Relaxed structures: BaCrF6

Biaxial strain was applied to BaCrF6 in the (0001) plane. Positive strain is tensile. The atoms and the rest of the lattice relaxed, so that the only stress is the imposed one.

BaCrF6 (R-3m), -1% biaxial strain in the (0001) plane, spin-polarized, relaxed in r2SCAN:
{"group": "R-3m", "cell": {"a": 7.281, "c": 7.14}, "sites": [["Ba", "3a", 0, 0, 0], ["Cr", "3b", 0, 0, 0.5], ["F", "18h", 0.1013, 0.5507, 0.3192]]}

BaCrF6 (R-3m), -1% biaxial strain in the (0001) plane, spin-polarized, relaxed in PBEsol:
{"group": "R-3m", "cell": {"a": 7.263, "c": 7.082}, "sites": [["Ba", "3a", 0, 0, 0], ["Cr", "3b", 0, 0, 0.5], ["F", "18h", 0.1014, 0.5507, 0.3207]]}

BaCrF6 (R-3m), -1% biaxial strain in the (0001) plane, spin-polarized, relaxed in r2SCAN+rVV10:
{"group": "R-3m", "cell": {"a": 7.231, "c": 7.089}, "sites": [["Ba", "3a", 0, 0, 0], ["Cr", "3b", 0, 0, 0.5], ["F", "18h", 0.1002, 0.5501, 0.3201]]}

BaCrF6 (R-3m), -0.5% biaxial strain in the (0001) plane, spin-polarized, relaxed in r2SCAN:
{"group": "R-3m", "cell": {"a": 7.317, "c": 7.121}, "sites": [["Ba", "3a", 0, 0, 0], ["Cr", "3b", 0, 0, 0.5], ["F", "18h", 0.1021, 0.5511, 0.3194]]}

BaCrF6 (R-3m), -0.5% biaxial strain in the (0001) plane, spin-polarized, relaxed in PBEsol:
{"group": "R-3m", "cell": {"a": 7.299, "c": 7.062}, "sites": [["Ba", "3a", 0, 0, 0], ["Cr", "3b", 0, 0, 0.5], ["F", "18h", 0.1022, 0.5511, 0.3209]]}

BaCrF6 (R-3m), -0.5% biaxial strain in the (0001) plane, spin-polarized, relaxed in r2SCAN+rVV10:
{"group": "R-3m", "cell": {"a": 7.268, "c": 7.072}, "sites": [["Ba", "3a", 0, 0, 0], ["Cr", "3b", 0, 0, 0.5], ["F", "18h", 0.1009, 0.5504, 0.3202]]}

BaCrF6 (R-3m), +0.5% biaxial strain in the (0001) plane, spin-polarized, relaxed in r2SCAN:
{"group": "R-3m", "cell": {"a": 7.391, "c": 7.086}, "sites": [["Ba", "3a", 0, 0, 0], ["Cr", "3b", 0, 0, 0.5], ["F", "18h", 0.1037, 0.5519, 0.3198]]}

BaCrF6 (R-3m), +0.5% biaxial strain in the (0001) plane, spin-polarized, relaxed in PBEsol:
{"group": "R-3m", "cell": {"a": 7.373, "c": 7.027}, "sites": [["Ba", "3a", 0, 0, 0], ["Cr", "3b", 0, 0, 0.5], ["F", "18h", 0.1038, 0.5519, 0.3214]]}

BaCrF6 (R-3m), +0.5% biaxial strain in the (0001) plane, spin-polarized, relaxed in r2SCAN+rVV10:
{"group": "R-3m", "cell": {"a": 7.341, "c": 7.039}, "sites": [["Ba", "3a", 0, 0, 0], ["Cr", "3b", 0, 0, 0.5], ["F", "18h", 0.1024, 0.5512, 0.3206]]}

BaCrF6 (R-3m), +1% biaxial strain in the (0001) plane, spin-polarized, relaxed in r2SCAN:
{"group": "R-3m", "cell": {"a": 7.428, "c": 7.069}, "sites": [["Ba", "3a", 0, 0, 0], ["Cr", "3b", 0, 0, 0.5], ["F", "18h", 0.1045, 0.5523, 0.32]]}

BaCrF6 (R-3m), +1% biaxial strain in the (0001) plane, spin-polarized, relaxed in PBEsol:
{"group": "R-3m", "cell": {"a": 7.409, "c": 7.009}, "sites": [["Ba", "3a", 0, 0, 0], ["Cr", "3b", 0, 0, 0.5], ["F", "18h", 0.1047, 0.5523, 0.3217]]}

BaCrF6 (R-3m), +1% biaxial strain in the (0001) plane, spin-polarized, relaxed in r2SCAN+rVV10:
{"group": "R-3m", "cell": {"a": 7.378, "c": 7.024}, "sites": [["Ba", "3a", 0, 0, 0], ["Cr", "3b", 0, 0, 0.5], ["F", "18h", 0.1032, 0.5516, 0.3208]]}

BaCrF6 (R-3m), +1% biaxial strain in the (0001) plane, other dimensions held, spin-polarized, relaxed in r2SCAN:
{"group": "R-3m", "cell": {"a": 7.428, "c": 7.103}, "sites": [["Ba", "3a", 0, 0, 0], ["Cr", "3b", 0, 0, 0.5], ["F", "18h", 0.1046, 0.5523, 0.3195]]}

BaCrF6 (R-3m), +1% biaxial strain in the (0001) plane, other dimensions held, spin-polarized, relaxed in PBEsol:
{"group": "R-3m", "cell": {"a": 7.409, "c": 7.045}, "sites": [["Ba", "3a", 0, 0, 0], ["Cr", "3b", 0, 0, 0.5], ["F", "18h", 0.1048, 0.5524, 0.3212]]}

BaCrF6 (R-3m), +1% biaxial strain in the (0001) plane, other dimensions held, spin-polarized, relaxed in r2SCAN+rVV10:
{"group": "R-3m", "cell": {"a": 7.378, "c": 7.055}, "sites": [["Ba", "3a", 0, 0, 0], ["Cr", "3b", 0, 0, 0.5], ["F", "18h", 0.1032, 0.5516, 0.3203]]}
